Computed properties of Sn3Zn2S5 (I4/mmm)

This crystal was modelled from Mg3Zn2O5 (I4/mmm; itself made from MgO by substitution) by replacing O by S, then replacing Mg by Sn.

PBEsol: plane-wave DFT (our DFT code), gave the structure
SevenNet-l3i5: machine-learned potential, relaxed for itself
r2SCAN: meta-GGA DFT (our DFT code), relaxed for itself
PBE+D3(BJ): plane-wave DFT (VASP), relaxed for itself

Computing times, on virtual CPUs of a shared Intel Xeon (Granite Rapids) server
Method | k-points | One run
PBEsol (our DFT code) | 9×9×9 | 2.5 min on 1 CPU
PBE+D3(BJ) (VASP) | 9×9×9 | not given
r2SCAN (our DFT code) | 9×9×9 | 3 min on 1 CPU
HSEsol (our DFT code) | 5×5×5 | 2.3 min on 4 CPUs
SevenNet-l3i5 | n/a | under 1 s on 1 CPU
One run is the wall time to compute the 10-atom cell from scratch, at fixed geometry with those k-points, plus any analysis of its bands, orbitals and charges, which differs between methods.

A machine-learned potential finds that this structure, once disturbed, distorts and gains at least 99 meV per atom. The formation energy's elemental references include the S8 molecule.

The crystal is tetragonal (I4/mmm). Its primitive cell in POSCAR format:
Sn3Zn2S5
1.0
-3.9187 0 0
0 3.9187 0
1.9594 -1.9594 -13.7705
S Sn Zn
5 3 2
Direct
0.0959 0.0959 0.1918
0.6759 0.6759 0.3519
0.3241 0.3241 0.6481
0.9041 0.9041 0.8082
0.5 0.5 0
0 0 0
0.1923 0.1923 0.3846
0.8077 0.8077 0.6154
0.5921 0.5921 0.1842
0.4079 0.4079 0.8158

Zn has 6 S at 2.31 to 2.77 Å.

At 0 K, PBEsol finds it unstable, with imaginary vibration at the zone centre (down to 126i cm⁻¹).

Method | Formation energy (eV/atom) | Volume per atom (Å³) | Highest TO phonon at Γ (cm⁻¹)
PBEsol | −0.436 | 21.15 | 291
SevenNet-l3i5 | −0.413 | 22.25 | 269
r2SCAN | n/a | 22.29 | 311
PBE+D3(BJ) | −0.508 | 21.32 | n/a

It has no band gap in PBEsol.